Relaxed structures from a DFT study of interstitial Mn in Ge (Fd-3m)

They can include metastable forms and reference structures, such as a clean host or a free molecule. Learned potentials proposed many of the starting structures, and made any amorphous part.

A periodic cell (Ge54Mn, charge +3), relaxed in r2SCAN:
55
Lattice="8.5147 -8.5147 0 8.5147 0 8.5147 0 -8.5147 8.5147" pbc="T T T"
Ge 7.793 -6.39 2.13
Ge 4.963 -3.558 2.129
Ge 2.115 -0.72 2.149
Ge 6.382 -7.803 3.536
Ge 3.55 -4.97 3.537
Ge 9.223 -10.646 3.566
Ge 7.796 -9.219 4.964
Ge 4.966 -6.387 4.96
Ge 10.611 -6.36 4.988
Ge 2.136 -3.557 4.965
Ge 7.8 -3.552 4.973
Ge 4.99 -0.737 4.983
Ge 9.228 -13.466 6.396
Ge 6.404 -10.643 6.394
Ge 12.045 -10.644 6.391
Ge 3.554 -7.8 6.373
Ge 9.22 -7.824 6.393
Ge 6.38 -4.973 6.37
Ge 7.816 -12.053 7.812
Ge 4.964 -9.221 7.795
Ge 10.634 -9.233 7.81
Ge 2.135 -6.391 7.797
Ge 7.798 -6.383 7.793
Ge 13.482 -6.386 7.79
Ge 4.969 -3.553 7.792
Ge 10.592 -3.499 7.905
Ge 7.851 -0.762 7.903
Ge 9.246 -16.295 9.232
Ge 6.395 -13.473 9.193
Ge 12.044 -13.461 9.206
Ge 14.871 -10.67 9.233
Ge 3.574 -10.619 9.234
Ge 9.225 -10.642 9.223
Ge 6.406 -7.824 9.207
Ge 12.054 -7.812 9.195
Ge 9.199 -4.995 9.233
Ge 10.639 -12.057 10.634
Ge 7.811 -9.228 10.633
Ge 13.485 -9.215 10.642
Ge 4.963 -6.389 10.585
Ge 10.654 -6.384 10.643
Ge 7.811 -3.543 10.662
Ge 12.075 -16.305 12.035
Ge 9.221 -13.463 12.027
Ge 14.884 -13.502 12.041
Ge 6.405 -10.646 12.026
Ge 12.045 -10.64 12.03
Ge 9.229 -7.823 12.03
Mn 13.487 -14.895 13.526
Ge 13.456 -12.034 13.503
Ge 10.649 -9.222 13.49
Ge 7.84 -6.415 13.505
Ge 14.975 -16.395 14.895
Ge 11.99 -13.406 14.898
Ge 9.224 -10.644 14.869

A periodic cell (Ge54Mn, charge +3, atomic moments summing to 3.8 μB), relaxed in r2SCAN:
55
Lattice="8.5147 -8.5147 0 8.5147 0 8.5147 0 -8.5147 8.5147" pbc="T T T"
Ge 7.802 -6.39 2.137
Ge 4.964 -3.551 2.137
Ge 2.082 -0.757 2.098
Ge 6.384 -7.802 3.54
Ge 3.552 -4.969 3.54
Ge 9.223 -10.645 3.579
Ge 7.796 -9.216 4.963
Ge 4.967 -6.386 4.957
Ge 10.599 -6.377 4.969
Ge 2.138 -3.557 4.963
Ge 7.8 -3.551 4.969
Ge 4.975 -0.752 4.968
Ge 9.232 -13.465 6.393
Ge 6.403 -10.637 6.393
Ge 12.046 -10.649 6.393
Ge 3.553 -7.802 6.366
Ge 9.218 -7.821 6.393
Ge 6.383 -4.97 6.365
Ge 7.813 -12.057 7.809
Ge 4.961 -9.218 7.786
Ge 10.636 -9.231 7.809
Ge 2.137 -6.392 7.786
Ge 7.797 -6.38 7.786
Ge 4.973 -3.555 7.786
Ge 13.481 -6.386 7.871
Ge 10.58 -3.489 7.886
Ge 7.866 -0.773 7.887
Ge 9.238 -16.285 9.223
Ge 6.408 -13.461 9.231
Ge 12.044 -13.462 9.194
Ge 14.865 -10.657 9.226
Ge 3.583 -10.632 9.223
Ge 9.225 -10.643 9.223
Ge 6.405 -7.824 9.194
Ge 12.041 -7.827 9.231
Ge 9.211 -5.004 9.225
Ge 10.641 -12.06 10.632
Ge 7.809 -9.227 10.632
Ge 4.967 -6.386 10.568
Ge 7.847 -3.508 10.615
Ge 13.484 -9.221 10.653
Ge 10.648 -6.383 10.653
Ge 12.031 -16.349 11.982
Ge 9.216 -13.461 12.037
Ge 14.927 -13.455 11.993
Ge 6.406 -10.65 12.036
Ge 12.042 -10.636 12.038
Ge 9.232 -7.825 12.039
Ge 13.474 -12.021 13.482
Ge 10.648 -9.221 13.484
Ge 7.848 -6.395 13.484
Mn 13.465 -14.92 13.61
Ge 9.224 -10.644 14.869
Ge 14.986 -16.4 14.959
Ge 11.985 -13.396 14.957

A periodic cell (Ge54Mn, charge +1, atomic moments summing to 3.8 μB), relaxed in r2SCAN:
55
Lattice="8.5147 -8.5147 0 8.5147 0 8.5147 0 -8.5147 8.5147" pbc="T T T"
Ge 7.799 -6.387 2.127
Ge 4.967 -3.553 2.128
Ge 2.079 -0.759 2.095
Ge 9.209 -10.659 3.571
Ge 6.385 -7.803 3.552
Ge 3.549 -4.969 3.55
Ge 7.804 -9.217 4.96
Ge 4.964 -6.388 4.958
Ge 10.636 -6.383 4.965
Ge 7.802 -3.551 4.959
Ge 2.136 -3.55 4.96
Ge 4.97 -0.715 4.966
Ge 9.238 -13.467 6.404
Ge 6.402 -10.629 6.406
Ge 12.055 -10.641 6.394
Ge 3.548 -7.805 6.382
Ge 9.227 -7.813 6.394
Ge 6.385 -4.969 6.379
Ge 7.808 -12.06 7.804
Ge 4.963 -9.22 7.792
Ge 10.639 -9.229 7.803
Ge 2.134 -6.39 7.791
Ge 7.804 -6.385 7.785
Ge 13.479 -6.392 7.806
Ge 4.969 -3.549 7.784
Ge 10.588 -3.511 7.862
Ge 7.846 -0.769 7.865
Ge 9.23 -16.297 9.23
Ge 6.392 -13.475 9.225
Ge 12.046 -13.466 9.204
Ge 14.875 -10.664 9.245
Ge 3.57 -10.639 9.229
Ge 9.223 -10.644 9.229
Ge 6.402 -7.823 9.205
Ge 12.054 -7.815 9.227
Ge 9.206 -4.994 9.243
Ge 10.642 -12.059 10.632
Ge 7.809 -9.226 10.633
Ge 13.482 -9.218 10.641
Ge 4.964 -6.389 10.555
Ge 10.649 -6.387 10.64
Ge 7.803 -3.553 10.642
Ge 12.038 -16.345 11.971
Ge 9.225 -13.473 12.054
Ge 14.881 -13.494 12.063
Ge 6.394 -10.642 12.055
Ge 12.046 -10.63 12.052
Ge 9.235 -7.819 12.053
Mn 13.474 -14.907 13.533
Ge 13.477 -11.989 13.477
Ge 10.644 -9.222 13.478
Ge 7.869 -6.394 13.48
Ge 12.018 -13.382 14.946
Ge 9.224 -10.646 14.886
Ge 14.998 -16.373 14.953

A periodic cell (Ge54Mn, charge -1, atomic moments summing to 2.5 μB), relaxed in r2SCAN:
55
Lattice="8.5147 -8.5147 0 8.5147 0 8.5147 0 -8.5147 8.5147" pbc="T T T"
Ge 7.791 -6.368 2.111
Ge 4.981 -3.571 2.098
Ge 2.148 -0.673 2.183
Ge 6.384 -7.805 3.541
Ge 3.55 -4.973 3.537
Ge 9.222 -10.645 3.565
Ge 10.635 -6.307 4.949
Ge 5.032 -0.797 4.911
Ge 7.805 -9.213 4.963
Ge 4.968 -6.386 4.955
Ge 2.136 -3.558 4.959
Ge 7.825 -3.55 4.952
Ge 9.226 -13.494 6.385
Ge 6.379 -10.651 6.383
Ge 12.075 -10.647 6.375
Ge 3.545 -7.811 6.379
Ge 9.246 -7.785 6.367
Ge 6.392 -4.964 6.378
Ge 13.48 -6.328 7.675
Ge 7.806 -12.067 7.783
Ge 4.965 -9.229 7.788
Ge 10.665 -9.21 7.768
Ge 2.129 -6.392 7.796
Ge 7.815 -6.385 7.78
Ge 4.969 -3.549 7.788
Ge 10.546 -3.448 7.929
Ge 7.822 -0.74 7.889
Ge 6.371 -13.501 9.179
Ge 12.056 -13.478 9.211
Ge 9.24 -10.642 9.187
Ge 6.408 -7.829 9.198
Ge 12.098 -7.77 9.163
Ge 9.24 -16.302 9.264
Ge 14.873 -10.676 9.27
Ge 3.566 -10.603 9.28
Ge 9.18 -4.99 9.277
Ge 10.641 -12.059 10.606
Ge 7.823 -9.241 10.596
Ge 13.464 -9.208 10.625
Ge 4.978 -6.398 10.559
Ge 10.664 -6.401 10.616
Ge 7.768 -3.575 10.703
Ge 9.214 -13.464 12.041
Ge 6.432 -10.696 12.017
Ge 12.044 -10.645 12.047
Ge 9.249 -7.843 12.028
Ge 12.136 -16.294 12.104
Ge 14.855 -13.562 12.111
Ge 13.417 -12.042 13.501
Ge 10.637 -9.242 13.479
Ge 7.869 -6.453 13.471
Mn 13.448 -14.858 13.704
Ge 14.982 -16.458 14.895
Ge 9.19 -10.624 14.922
Ge 11.875 -13.326 14.983

A periodic cell (Ge54Mn, charge -3, atomic moments summing to 2.5 μB), relaxed in r2SCAN:
55
Lattice="8.5147 -8.5147 0 8.5147 0 8.5147 0 -8.5147 8.5147" pbc="T T T"
Ge 7.799 -6.367 2.102
Ge 5.007 -3.543 2.06
Ge 2.184 -0.729 2.161
Ge 6.387 -7.819 3.53
Ge 3.579 -4.952 3.51
Ge 9.197 -10.651 3.551
Ge 10.523 -6.366 4.746
Ge 4.987 -6.368 4.942
Ge 2.155 -3.539 4.944
Ge 7.816 -3.492 4.927
Ge 5.06 -0.741 4.938
Ge 7.759 -9.258 4.978
Ge 6.29 -10.715 6.335
Ge 9.211 -7.782 6.314
Ge 9.25 -13.491 6.371
Ge 12.11 -10.643 6.377
Ge 3.57 -7.798 6.38
Ge 6.415 -4.94 6.371
Ge 11.332 -5.816 7.057
Ge 10.859 -3.448 7.523
Ge 7.821 -12.033 7.743
Ge 10.687 -9.177 7.729
Ge 13.676 -6.497 7.709
Ge 5.034 -9.194 7.793
Ge 2.157 -6.377 7.81
Ge 7.873 -6.322 7.783
Ge 4.989 -3.545 7.812
Ge 7.912 -0.808 7.864
Ge 6.422 -13.498 9.156
Ge 3.572 -10.622 9.188
Ge 9.275 -10.61 9.158
Ge 12.154 -7.79 9.173
Ge 6.436 -7.749 9.192
Ge 9.304 -4.802 9.156
Ge 9.273 -16.323 9.27
Ge 12.085 -13.474 9.258
Ge 14.921 -10.677 9.299
Ge 10.695 -6.321 10.515
Ge 10.667 -11.993 10.623
Ge 7.861 -9.186 10.586
Ge 5.034 -6.363 10.639
Ge 13.456 -9.261 10.654
Ge 7.75 -3.639 10.719
Ge 9.166 -13.392 11.987
Ge 6.44 -10.634 12.007
Ge 9.294 -7.723 11.979
Ge 12.137 -16.328 12.08
Ge 12.096 -10.658 12.137
Ge 14.762 -13.446 12.259
Ge 10.653 -9.155 13.393
Ge 7.847 -6.396 13.423
Mn 13.035 -14.6 13.774
Ge 12.898 -12.118 13.967
Ge 9.28 -10.593 14.845
Ge 15.105 -16.451 14.918

A periodic cell (Ge54Mn, charge -3, atomic moments summing to 3.5 μB), relaxed in r2SCAN:
55
Lattice="8.5147 -8.5147 0 8.5147 0 8.5147 0 -8.5147 8.5147" pbc="T T T"
Ge 7.793 -6.395 2.072
Ge 4.992 -3.559 2.074
Ge 2.164 -0.717 2.153
Ge 9.193 -10.653 3.547
Ge 6.395 -7.827 3.527
Ge 3.565 -4.979 3.517
Ge 10.596 -6.304 4.758
Ge 4.982 -6.392 4.94
Ge 2.145 -3.553 4.934
Ge 7.822 -3.556 4.932
Ge 5.039 -0.779 4.935
Ge 7.807 -9.221 4.982
Ge 6.332 -10.683 6.328
Ge 9.273 -7.733 6.317
Ge 9.243 -13.508 6.364
Ge 12.095 -10.674 6.383
Ge 3.575 -7.828 6.381
Ge 6.405 -4.979 6.384
Ge 11.269 -5.817 7.163
Ge 10.861 -3.435 7.561
Ge 7.834 -12.033 7.738
Ge 10.704 -9.178 7.731
Ge 13.648 -6.427 7.699
Ge 5.051 -9.2 7.805
Ge 2.156 -6.396 7.793
Ge 7.892 -6.317 7.796
Ge 4.996 -3.558 7.807
Ge 7.878 -0.808 7.814
Ge 9.255 -16.342 9.227
Ge 6.428 -13.482 9.16
Ge 12.092 -13.504 9.237
Ge 3.58 -10.61 9.207
Ge 9.29 -10.618 9.157
Ge 6.458 -7.763 9.192
Ge 12.153 -7.771 9.171
Ge 9.283 -4.779 9.198
Ge 14.923 -10.679 9.29
Ge 10.671 -6.331 10.527
Ge 10.694 -12.004 10.603
Ge 13.464 -9.254 10.635
Ge 7.868 -9.212 10.594
Ge 5.061 -6.373 10.629
Ge 7.708 -3.646 10.754
Ge 9.175 -13.417 11.931
Ge 6.447 -10.675 12.009
Ge 9.3 -7.756 11.992
Ge 12.173 -16.348 12.06
Ge 12.118 -10.663 12.118
Ge 14.74 -13.466 12.294
Ge 10.668 -9.186 13.39
Ge 7.852 -6.403 13.396
Mn 12.954 -14.411 13.768
Ge 12.878 -11.97 14.029
Ge 9.277 -10.624 14.832
Ge 15.041 -16.414 14.875

A periodic cell (Ge54Mn, charge -2, atomic moments summing to 1.9 μB), relaxed in r2SCAN:
55
Lattice="8.5147 -8.5147 0 8.5147 0 8.5147 0 -8.5147 8.5147" pbc="T T T"
Ge 7.79 -6.384 2.088
Ge 4.981 -3.567 2.073
Ge 2.146 -0.648 2.22
Ge 6.394 -7.824 3.534
Ge 3.555 -4.969 3.523
Ge 9.221 -10.637 3.592
Ge 4.973 -6.396 4.94
Ge 7.816 -3.562 4.927
Ge 5.042 -0.763 4.938
Ge 7.776 -9.24 4.998
Ge 10.601 -6.268 5.007
Ge 2.15 -3.555 4.968
Ge 9.243 -13.507 6.383
Ge 6.32 -10.713 6.364
Ge 12.092 -10.643 6.383
Ge 3.555 -7.817 6.382
Ge 9.234 -7.799 6.373
Ge 6.396 -4.971 6.376
Ge 13.501 -6.389 7.626
Ge 7.788 -12.096 7.762
Ge 4.973 -9.241 7.793
Ge 10.667 -9.218 7.773
Ge 2.148 -6.394 7.812
Ge 7.814 -6.387 7.799
Ge 4.979 -3.553 7.797
Ge 7.839 -0.739 7.814
Ge 10.492 -3.36 7.95
Ge 12.133 -7.78 9.142
Ge 6.349 -13.538 9.155
Ge 12.092 -13.49 9.234
Ge 9.239 -10.679 9.171
Ge 14.906 -10.656 9.249
Ge 6.404 -7.833 9.218
Ge 9.24 -16.327 9.253
Ge 3.554 -10.568 9.308
Ge 9.178 -4.956 9.278
Ge 10.649 -12.073 10.624
Ge 7.842 -9.261 10.594
Ge 13.468 -9.222 10.615
Ge 5.003 -6.402 10.605
Ge 10.687 -6.395 10.575
Ge 7.772 -3.552 10.708
Ge 9.202 -13.49 12.038
Ge 6.416 -10.685 12.021
Ge 9.304 -7.864 12.005
Ge 14.968 -13.58 12.107
Ge 12.082 -10.666 12.056
Ge 12.118 -16.285 12.162
Ge 10.683 -9.255 13.449
Ge 7.926 -6.467 13.434
Mn 13.244 -14.544 13.524
Ge 13.326 -12.129 13.539
Ge 14.981 -16.371 14.897
Ge 9.197 -10.62 14.873
Ge 11.811 -13.398 15.199

A periodic cell (Ge54Mn, atomic moments summing to 3.1 μB), relaxed in r2SCAN:
55
Lattice="8.5147 -8.5147 0 8.5147 0 8.5147 0 -8.5147 8.5147" pbc="T T T"
Ge 7.801 -6.375 2.121
Ge 4.976 -3.552 2.121
Ge 2.131 -0.706 2.145
Ge 6.388 -7.803 3.546
Ge 3.548 -4.966 3.546
Ge 9.219 -10.649 3.56
Ge 7.803 -9.221 4.962
Ge 4.967 -6.386 4.957
Ge 10.606 -6.344 4.957
Ge 2.131 -3.552 4.963
Ge 7.811 -3.541 4.961
Ge 5.002 -0.747 4.956
Ge 9.222 -13.483 6.388
Ge 6.386 -10.644 6.389
Ge 12.063 -10.64 6.387
Ge 3.545 -7.808 6.381
Ge 9.229 -7.803 6.386
Ge 6.389 -4.963 6.38
Ge 13.489 -6.38 7.741
Ge 7.803 -12.065 7.792
Ge 4.964 -9.227 7.789
Ge 10.649 -9.219 7.792
Ge 2.125 -6.389 7.789
Ge 7.807 -6.386 7.787
Ge 4.967 -3.546 7.787
Ge 10.594 -3.506 7.883
Ge 7.847 -0.761 7.885
Ge 6.381 -13.485 9.209
Ge 12.048 -13.468 9.198
Ge 9.226 -10.641 9.21
Ge 6.399 -7.82 9.198
Ge 12.075 -7.793 9.203
Ge 9.243 -16.3 9.253
Ge 14.876 -10.67 9.259
Ge 3.568 -10.623 9.254
Ge 9.201 -4.992 9.257
Ge 4.966 -6.387 10.545
Ge 10.642 -12.055 10.62
Ge 7.81 -9.229 10.62
Ge 13.473 -9.216 10.635
Ge 10.651 -6.397 10.635
Ge 7.786 -3.57 10.668
Ge 12.086 -16.295 12.049
Ge 9.221 -13.454 12.052
Ge 14.861 -13.524 12.07
Ge 6.409 -10.647 12.054
Ge 12.043 -10.636 12.055
Ge 9.232 -7.829 12.053
Ge 13.454 -12.021 13.472
Ge 10.638 -9.231 13.477
Ge 7.847 -6.423 13.473
Mn 13.465 -14.919 13.563
Ge 15.002 -16.421 14.94
Ge 11.968 -13.376 14.94
Ge 9.225 -10.643 14.911

A periodic cell (Ge54Mn, charge +2, atomic moments summing to 4.5 μB), relaxed in r2SCAN:
55
Lattice="8.5147 -8.5147 0 8.5147 0 8.5147 0 -8.5147 8.5147" pbc="T T T"
Ge 7.801 -6.388 2.132
Ge 4.965 -3.552 2.132
Ge 2.072 -0.766 2.075
Ge 6.383 -7.8 3.549
Ge 3.554 -4.97 3.548
Ge 9.223 -10.645 3.586
Ge 7.795 -9.215 4.955
Ge 4.967 -6.386 4.954
Ge 10.597 -6.385 4.961
Ge 2.138 -3.558 4.956
Ge 7.799 -3.552 4.964
Ge 4.967 -0.755 4.96
Ge 9.236 -13.462 6.406
Ge 12.044 -10.653 6.404
Ge 6.405 -10.633 6.405
Ge 3.553 -7.801 6.377
Ge 9.214 -7.823 6.404
Ge 6.383 -4.97 6.377
Ge 7.812 -12.056 7.805
Ge 4.962 -9.217 7.785
Ge 10.634 -9.233 7.804
Ge 2.137 -6.392 7.785
Ge 7.797 -6.381 7.784
Ge 4.971 -3.556 7.784
Ge 13.482 -6.387 7.863
Ge 10.587 -3.497 7.864
Ge 7.857 -0.766 7.864
Ge 9.228 -16.286 9.226
Ge 6.408 -13.46 9.241
Ge 12.046 -13.464 9.209
Ge 14.865 -10.65 9.228
Ge 3.582 -10.639 9.225
Ge 9.224 -10.644 9.232
Ge 6.404 -7.822 9.209
Ge 12.04 -7.828 9.24
Ge 9.218 -5.003 9.229
Ge 10.642 -12.059 10.631
Ge 7.809 -9.226 10.631
Ge 13.484 -9.219 10.647
Ge 4.967 -6.387 10.579
Ge 10.649 -6.385 10.647
Ge 7.855 -3.499 10.593
Ge 12.013 -16.369 11.99
Ge 9.217 -13.461 12.047
Ge 14.946 -13.438 12.001
Ge 6.406 -10.649 12.047
Ge 12.046 -10.636 12.049
Ge 9.232 -7.822 12.05
Ge 13.483 -12.019 13.477
Ge 10.649 -9.219 13.479
Ge 7.851 -6.386 13.479
Mn 13.464 -14.918 13.561
Ge 9.225 -10.643 14.875
Ge 14.971 -16.386 14.963
Ge 11.998 -13.411 14.962

A periodic cell (Ge54Mn, atomic moments summing to 3.1 μB), relaxed in r2SCAN:
55
Lattice="8.5147 -8.5147 0 8.5147 0 8.5147 0 -8.5147 8.5147" pbc="T T T"
Ge 7.792 -6.436 2.136
Ge 4.983 -3.599 2.119
Ge 2.156 -0.745 2.092
Ge 9.331 -10.817 3.436
Ge 3.571 -5.052 3.518
Ge 6.427 -7.915 3.565
Ge 7.932 -9.422 4.816
Ge 4.947 -6.428 5.007
Ge 10.596 -6.448 4.993
Ge 2.17 -3.657 4.965
Ge 7.791 -3.588 4.967
Ge 4.947 -0.761 4.975
Ge 9.195 -13.511 6.392
Ge 12.028 -10.685 6.393
Ge 6.421 -10.646 6.373
Mn 6.456 -7.961 6.387
Ge 9.161 -7.917 6.373
Ge 3.438 -7.821 6.426
Ge 6.34 -4.925 6.431
Ge 7.792 -12.083 7.794
Ge 10.601 -9.281 7.797
Ge 4.92 -9.186 7.837
Ge 2.076 -6.389 7.831
Ge 7.709 -6.409 7.842
Ge 13.466 -6.436 7.808
Ge 4.906 -3.567 7.834
Ge 10.635 -3.6 7.792
Ge 7.787 -0.758 7.805
Ge 9.203 -16.37 9.234
Ge 6.387 -13.53 9.221
Ge 3.559 -10.704 9.214
Ge 9.2 -10.686 9.246
Ge 14.888 -10.691 9.236
Ge 12.049 -7.875 9.221
Ge 9.23 -5.044 9.21
Ge 12.026 -13.513 9.261
Ge 6.34 -7.827 9.342
Ge 10.635 -6.468 10.633
Ge 7.78 -3.649 10.602
Ge 10.611 -12.1 10.668
Ge 7.788 -9.27 10.662
Ge 13.468 -9.282 10.651
Ge 4.912 -6.401 10.699
Ge 12.028 -16.37 12.1
Ge 9.201 -13.535 12.085
Ge 14.884 -13.514 12.095
Ge 6.373 -10.688 12.079
Ge 12.049 -10.687 12.083
Ge 9.206 -7.853 12.076
Ge 13.481 -12.081 13.501
Ge 10.619 -9.272 13.478
Ge 7.79 -6.43 13.485
Ge 14.884 -16.366 14.909
Ge 12.052 -13.533 14.901
Ge 9.209 -10.688 14.909

A periodic cell (Ge54Mn, atomic moments summing to 2.8 μB), relaxed in r2SCAN:
55
Lattice="8.5147 -8.5147 0 8.5147 0 8.5147 0 -8.5147 8.5147" pbc="T T T"
Ge 7.807 -6.419 2.136
Ge 4.963 -3.581 2.127
Ge 2.12 -0.756 2.103
Ge 9.235 -10.673 3.558
Ge 6.391 -7.833 3.568
Ge 3.547 -4.984 3.572
Ge 7.815 -9.256 4.971
Ge 4.969 -6.409 4.973
Ge 10.616 -6.411 4.988
Ge 2.129 -3.566 4.986
Ge 7.804 -3.586 4.97
Ge 4.95 -0.838 4.965
Ge 9.241 -13.483 6.439
Ge 6.398 -10.665 6.408
Ge 12.046 -10.678 6.442
Ge 3.553 -7.822 6.408
Ge 9.22 -7.838 6.41
Ge 6.384 -4.991 6.405
Ge 7.799 -12.08 7.836
Ge 4.975 -9.249 7.796
Ge 10.638 -9.24 7.836
Ge 2.142 -6.409 7.825
Ge 7.81 -6.41 7.801
Ge 13.487 -6.414 7.844
Ge 4.975 -3.578 7.828
Ge 10.659 -3.581 7.79
Ge 7.841 -0.753 7.801
Ge 9.224 -16.339 9.233
Ge 3.563 -10.675 9.22
Ge 14.91 -10.656 9.228
Ge 6.391 -7.833 9.203
Ge 9.24 -4.999 9.222
Ge 6.387 -13.512 9.254
Ge 12.043 -13.479 9.257
Ge 9.218 -10.659 9.264
Ge 12.068 -7.828 9.256
Ge 13.491 -9.251 10.65
Ge 4.959 -6.422 10.566
Ge 10.656 -6.402 10.647
Ge 7.832 -3.561 10.618
Ge 10.633 -12.076 10.687
Ge 7.79 -9.233 10.665
Ge 11.969 -16.374 12.093
Ge 9.215 -13.518 12.087
Ge 14.92 -13.408 12.081
Ge 6.392 -10.703 12.064
Ge 12.07 -10.653 12.089
Ge 9.259 -7.826 12.068
Mn 5.679 -7.119 12.783
Ge 13.482 -12.055 13.502
Ge 10.66 -9.234 13.484
Ge 7.908 -6.378 13.478
Ge 12.085 -13.523 14.904
Ge 9.243 -10.678 14.885
Ge 14.911 -16.354 14.994

A periodic cell (Ge128Mn, atomic moments summing to 3.1 μB), relaxed in r2SCAN:
129
Lattice="11.353 -11.353 0 11.353 0 11.353 0 -11.353 11.353" pbc="T T T"
Ge 10.634 -9.218 2.124
Ge 7.81 -6.395 2.125
Ge 4.967 -3.537 2.145
Ge 2.138 -0.709 2.144
Ge 12.062 -13.482 3.561
Ge 9.224 -10.642 3.551
Ge 6.386 -7.806 3.551
Ge 3.547 -4.967 3.561
Ge 10.642 -12.06 4.97
Ge 7.805 -9.224 4.967
Ge 13.477 -9.217 4.959
Ge 4.969 -6.387 4.97
Ge 10.65 -6.38 4.964
Ge 7.813 -3.553 4.959
Ge 2.127 -3.549 4.977
Ge 4.962 -0.715 4.976
Ge 12.062 -16.32 6.403
Ge 9.218 -13.481 6.389
Ge 14.898 -13.485 6.404
Ge 6.382 -10.648 6.385
Ge 12.065 -10.637 6.388
Ge 3.547 -7.811 6.388
Ge 9.228 -7.801 6.385
Ge 6.392 -4.966 6.389
Ge 10.639 -14.896 7.807
Ge 7.802 -12.06 7.805
Ge 13.478 -12.058 7.808
Ge 4.967 -9.228 7.803
Ge 10.644 -9.219 7.803
Ge 16.271 -9.192 7.806
Ge 2.133 -6.391 7.807
Ge 7.809 -6.387 7.804
Ge 13.478 -6.382 7.802
Ge 4.972 -3.552 7.809
Ge 10.646 -3.551 7.801
Ge 7.835 -0.761 7.805
Ge 12.065 -19.158 9.233
Ge 9.224 -16.316 9.233
Ge 14.905 -16.326 9.229
Ge 6.383 -13.482 9.226
Ge 12.057 -13.477 9.229
Ge 17.739 -13.484 9.234
Ge 3.547 -10.647 9.227
Ge 9.224 -10.641 9.226
Ge 14.9 -10.643 9.233
Ge 6.386 -7.807 9.226
Ge 12.063 -7.802 9.228
Ge 9.227 -4.966 9.227
Ge 10.642 -17.74 10.638
Ge 7.807 -14.896 10.639
Ge 13.483 -14.9 10.631
Ge 4.965 -12.065 10.644
Ge 10.64 -12.061 10.642
Ge 16.324 -12.059 10.641
Ge 2.133 -9.222 10.639
Ge 7.803 -9.226 10.641
Ge 13.478 -9.227 10.64
Ge 19.161 -9.22 10.582
Ge 4.968 -6.39 10.643
Ge 10.643 -6.386 10.645
Ge 7.802 -3.553 10.641
Ge 16.267 -6.334 10.711
Ge 13.481 -3.548 10.651
Ge 10.694 -0.763 10.71
Ge 9.216 -19.165 12.041
Ge 17.752 -10.633 12.041
Ge 12.08 -21.983 12.087
Ge 14.898 -19.16 12.063
Ge 6.399 -16.301 12.088
Ge 12.064 -16.318 12.056
Ge 17.739 -16.322 12.062
Ge 3.549 -13.48 12.074
Ge 9.222 -13.484 12.062
Ge 14.9 -13.482 12.057
Ge 20.562 -13.502 12.088
Ge 6.384 -10.646 12.065
Ge 12.061 -10.644 12.062
Ge 9.222 -7.807 12.065
Ge 14.882 -7.821 12.088
Ge 12.06 -4.971 12.073
Ge 13.48 -17.738 13.471
Ge 10.644 -14.903 13.471
Ge 16.321 -14.898 13.471
Ge 7.806 -12.067 13.474
Ge 13.484 -12.061 13.471
Ge 19.153 -12.054 13.478
Ge 4.963 -9.224 13.474
Ge 10.647 -9.225 13.475
Ge 16.329 -9.231 13.478
Ge 7.804 -6.383 13.475
Ge 13.472 -6.388 13.497
Ge 10.643 -3.559 13.498
Ge 14.908 -21.987 14.915
Ge 12.057 -19.151 14.897
Ge 17.723 -19.145 14.881
Ge 9.231 -16.326 14.897
Ge 14.896 -16.314 14.893
Ge 20.566 -16.329 14.916
Ge 6.397 -13.474 14.916
Ge 12.068 -13.487 14.893
Ge 17.733 -13.476 14.899
Ge 9.238 -10.659 14.881
Ge 14.906 -10.65 14.899
Ge 12.054 -7.816 14.916
Ge 7.806 -9.223 16.233
Ge 16.314 -17.733 16.307
Ge 13.482 -14.9 16.316
Ge 19.151 -14.896 16.314
Ge 10.65 -12.068 16.307
Ge 16.313 -12.069 16.318
Ge 13.486 -9.232 16.314
Ge 10.642 -6.388 16.332
Ge 17.751 -21.985 17.724
Ge 20.558 -19.177 17.736
Ge 14.889 -19.138 17.728
Ge 12.067 -16.315 17.746
Ge 17.718 -16.308 17.729
Ge 9.244 -13.493 17.727
Ge 14.896 -13.488 17.748
Ge 12.074 -10.665 17.73
Mn 19.147 -20.588 19.245
Ge 19.132 -17.686 19.157
Ge 16.317 -14.897 19.155
Ge 13.486 -12.066 19.155
Ge 10.695 -9.252 19.158
Ge 20.681 -22.101 20.607
Ge 17.637 -19.05 20.608
Ge 14.889 -16.309 20.577
Ge 12.073 -13.493 20.577
